Relaxed structures: MgZrAuAg

In MgZrAuAg, every Ag atom was replaced by Zn or Pd. Each began in the structure of MgZrAuAg, and the atoms and the lattice relaxed within its symmetry.

MgZrAuAg (F-43m), relaxed in PBEsol+SOC (our DFT code):
{"group": "F-43m", "cell": {"a": 6.638}, "sites": [["Ag", "4c", 0.25, 0.25, 0.25], ["Au", "4d", 0.25, 0.25, 0.75], ["Mg", "4a", 0, 0, 0], ["Zr", "4b", 0, 0, 0.5]]}

MgZrAuAg (F-43m), relaxed in MS-PBEl (VASP):
{"group": "F-43m", "cell": {"a": 6.691}, "sites": [["Ag", "4c", 0.25, 0.25, 0.25], ["Au", "4d", 0.25, 0.25, 0.75], ["Mg", "4a", 0, 0, 0], ["Zr", "4b", 0, 0, 0.5]]}

MgZrAuAg (F-43m), relaxed in WC (SIESTA):
{"group": "F-43m", "cell": {"a": 6.651}, "sites": [["Ag", "4c", 0.25, 0.25, 0.25], ["Au", "4d", 0.25, 0.25, 0.75], ["Mg", "4a", 0, 0, 0], ["Zr", "4b", 0, 0, 0.5]]}

MgZrAuZn (F-43m), relaxed in PBEsol (VASP):
{"group": "F-43m", "cell": {"a": 6.572}, "sites": [["Au", "4d", 0.25, 0.25, 0.75], ["Mg", "4a", 0, 0, 0], ["Zn", "4c", 0.25, 0.25, 0.25], ["Zr", "4b", 0, 0, 0.5]]}

MgZrAuZn (F-43m), relaxed in PBEsol+SOC (our DFT code):
{"group": "F-43m", "cell": {"a": 6.564}, "sites": [["Au", "4d", 0.25, 0.25, 0.75], ["Mg", "4a", 0, 0, 0], ["Zn", "4c", 0.25, 0.25, 0.25], ["Zr", "4b", 0, 0, 0.5]]}

MgZrAuZn (F-43m), relaxed in MS-PBEl (VASP):
{"group": "F-43m", "cell": {"a": 6.613}, "sites": [["Au", "4d", 0.25, 0.25, 0.75], ["Mg", "4a", 0, 0, 0], ["Zn", "4c", 0.25, 0.25, 0.25], ["Zr", "4b", 0, 0, 0.5]]}

MgZrAuZn (F-43m), relaxed in r2SCAN+SOC (our DFT code):
{"group": "F-43m", "cell": {"a": 6.607}, "sites": [["Au", "4d", 0.25, 0.25, 0.75], ["Mg", "4a", 0, 0, 0], ["Zn", "4c", 0.25, 0.25, 0.25], ["Zr", "4b", 0, 0, 0.5]]}

MgZrAuZn (F-43m), relaxed in HSE06 (our DFT code):
{"group": "F-43m", "cell": {"a": 6.631}, "sites": [["Au", "4d", 0.25, 0.25, 0.75], ["Mg", "4a", 0, 0, 0], ["Zn", "4c", 0.25, 0.25, 0.25], ["Zr", "4b", 0, 0, 0.5]]}

MgZrAuZn (F-43m), relaxed in WC (SIESTA):
{"group": "F-43m", "cell": {"a": 6.563}, "sites": [["Au", "4d", 0.25, 0.25, 0.75], ["Mg", "4a", 0, 0, 0], ["Zn", "4c", 0.25, 0.25, 0.25], ["Zr", "4b", 0, 0, 0.5]]}

MgZrAuPd (F-43m), relaxed in PBEsol (VASP):
{"group": "F-43m", "cell": {"a": 6.561}, "sites": [["Au", "4d", 0.25, 0.25, 0.75], ["Mg", "4a", 0, 0, 0], ["Pd", "4c", 0.25, 0.25, 0.25], ["Zr", "4b", 0, 0, 0.5]]}

MgZrAuPd (F-43m), relaxed in PBEsol+SOC (our DFT code):
{"group": "F-43m", "cell": {"a": 6.555}, "sites": [["Au", "4d", 0.25, 0.25, 0.75], ["Mg", "4a", 0, 0, 0], ["Pd", "4c", 0.25, 0.25, 0.25], ["Zr", "4b", 0, 0, 0.5]]}

MgZrAuPd (F-43m), relaxed in MS-PBEl (VASP):
{"group": "F-43m", "cell": {"a": 6.602}, "sites": [["Au", "4d", 0.25, 0.25, 0.75], ["Mg", "4a", 0, 0, 0], ["Pd", "4c", 0.25, 0.25, 0.25], ["Zr", "4b", 0, 0, 0.5]]}

MgZrAuPd (F-43m), relaxed in r2SCAN+SOC (our DFT code):
{"group": "F-43m", "cell": {"a": 6.599}, "sites": [["Au", "4d", 0.25, 0.25, 0.75], ["Mg", "4a", 0, 0, 0], ["Pd", "4c", 0.25, 0.25, 0.25], ["Zr", "4b", 0, 0, 0.5]]}

MgZrAuPd (F-43m), relaxed in HSE06 (our DFT code):
{"group": "F-43m", "cell": {"a": 6.608}, "sites": [["Au", "4d", 0.25, 0.25, 0.75], ["Mg", "4a", 0, 0, 0], ["Pd", "4c", 0.25, 0.25, 0.25], ["Zr", "4b", 0, 0, 0.5]]}

MgZrAuPd (F-43m), relaxed in WC (SIESTA):
{"group": "F-43m", "cell": {"a": 6.574}, "sites": [["Au", "4d", 0.25, 0.25, 0.75], ["Mg", "4a", 0, 0, 0], ["Pd", "4c", 0.25, 0.25, 0.25], ["Zr", "4b", 0, 0, 0.5]]}

MgZrAuZn (F-43m), held on the lattice of MgZrAuAg, relaxed in r2SCAN (our DFT code):
{"group": "F-43m", "cell": {"a": 6.695}, "sites": [["Au", "4d", 0.25, 0.25, 0.75], ["Mg", "4a", 0, 0, 0], ["Zn", "4c", 0.25, 0.25, 0.25], ["Zr", "4b", 0, 0, 0.5]]}

MgZrAuZn (F-43m), held on the lattice of MgZrAuAg, relaxed in PBEsol (VASP):
{"group": "F-43m", "cell": {"a": 6.645}, "sites": [["Au", "4d", 0.25, 0.25, 0.75], ["Mg", "4a", 0, 0, 0], ["Zn", "4c", 0.25, 0.25, 0.25], ["Zr", "4b", 0, 0, 0.5]]}

MgZrAuZn (F-43m), held on the lattice of MgZrAuAg, relaxed in PBEsol+SOC (our DFT code):
{"group": "F-43m", "cell": {"a": 6.638}, "sites": [["Au", "4d", 0.25, 0.25, 0.75], ["Mg", "4a", 0, 0, 0], ["Zn", "4c", 0.25, 0.25, 0.25], ["Zr", "4b", 0, 0, 0.5]]}

MgZrAuZn (F-43m), held on the lattice of MgZrAuAg, relaxed in MS-PBEl (VASP):
{"group": "F-43m", "cell": {"a": 6.691}, "sites": [["Au", "4d", 0.25, 0.25, 0.75], ["Mg", "4a", 0, 0, 0], ["Zn", "4c", 0.25, 0.25, 0.25], ["Zr", "4b", 0, 0, 0.5]]}

MgZrAuZn (F-43m), held on the lattice of MgZrAuAg, relaxed in r2SCAN+SOC (our DFT code):
{"group": "F-43m", "cell": {"a": 6.686}, "sites": [["Au", "4d", 0.25, 0.25, 0.75], ["Mg", "4a", 0, 0, 0], ["Zn", "4c", 0.25, 0.25, 0.25], ["Zr", "4b", 0, 0, 0.5]]}

MgZrAuZn (F-43m), held on the lattice of MgZrAuAg, relaxed in HSE06 (our DFT code):
{"group": "F-43m", "cell": {"a": 6.701}, "sites": [["Au", "4d", 0.25, 0.25, 0.75], ["Mg", "4a", 0, 0, 0], ["Zn", "4c", 0.25, 0.25, 0.25], ["Zr", "4b", 0, 0, 0.5]]}

MgZrAuZn (F-43m), held on the lattice of MgZrAuAg, relaxed in WC (SIESTA):
{"group": "F-43m", "cell": {"a": 6.65}, "sites": [["Au", "4d", 0.25, 0.25, 0.75], ["Mg", "4a", 0, 0, 0], ["Zn", "4c", 0.25, 0.25, 0.25], ["Zr", "4b", 0, 0, 0.5]]}
